TmFe4C4 (P42/nmc)

The starting structure is that of HoCo4B4 (P42/nmc), with Ho replaced by Tm, Co replaced by Fe, and B replaced by C.

Method
VASP relaxed the atoms and the lattice in PBE, with PBE PAW potentials (C, Fe_pv, Tm_3), a 520 eV cutoff, Gaussian smearing of 0.1 eV and 6×6×4 k-points along the computed cell's own vectors. The spins are collinear and spin–orbit coupling is left out, so no moment has an orbital part. An atom's moment is the part within a sphere round it, so the atoms' moments needn't add up to the cell's.

Computing times, on virtual CPUs of a shared server
Method | k-points | Work | Runs | Total CPU time
PBE (VASP) | 6×6×4 | 1 cell of 18 atoms, relaxed | 6 | 2.2 h
A total includes any relaxation, mostly from another method's geometry, and further runs for band edges, spin states, other properties or references, whose cells and meshes can differ.

The 4f electrons of Tm are frozen in the core, as in Tm³⁺, so no computed moment includes theirs. By Hund's rules the free ion has 7 μB, from spin and orbit together, and a crystal's field can lower that. The PBE formation energy is against the pure elements, each relaxed by the same method, and has no fitted corrections. In a test on known compounds, such values lay typically 0.05 eV per atom from measured enthalpies, and over 0.18 in one case of ten.

Structure
The crystal is tetragonal, P42/nmc (No. 137, origin choice 1), with a = 4.831 Å, c = 6.907 Å. These and the sites are of the conventional cell, and the computed one has 18 atoms.

Element | Site | Position | Spin moment in PBE, without the 4f electrons of Tm (μB)
C | 8g | 0.3431, 0, 0.3536 | 0.00
Fe | 8g | 0, 0.2448, 0.3583 | 0.00
Tm | 2a | 0, 0, 0 | 0.00

Results
Net spin moment of the 18-atom cell, without the 4f electrons of Tm: PBE gives 0.00 μB
Formation energy: PBE gives 0.108 eV/atom
Volume: PBE gives 8.95 Å³ per atom

In PBE the state given has no atom with a moment of 0.1 μB or more, and no gap or one of under 0.1 eV. Its spins started with sizes of 3 μB on Fe. The crystal was first relaxed from a start with parallel spins, and two other patterns of signs were then tried at that geometry. Both ended with much the same moments as the first. An order that wasn't tried may lie lower. The relaxation kept the symmetry of the atoms and their starting spins. Any distortions of under 0.02 Å were then averaged out.

As the formation energy is positive, the crystal is unstable against its elements in this method.